Relaxed structures: TiTaGe2

In TiTaGe2, every Ta atom was replaced by Zr, Nb or Hf. Each began in the structure of TiTaGe2, and the atoms and the lattice relaxed within its symmetry.

TiZrGe2 (Amm2), held on the lattice of TiTaGe2, relaxed in PBEsol (doubtful):
{"group": "Amm2", "cell": {"a": 8.405, "b": 3.007, "c": 5.101}, "sites": [["Ge", "4c", 0.2376, 0, 0.6307], ["Ti", "2a", 0, 0, 0.9708], ["Zr", "2b", 0.5, 0, 0.9708]]}
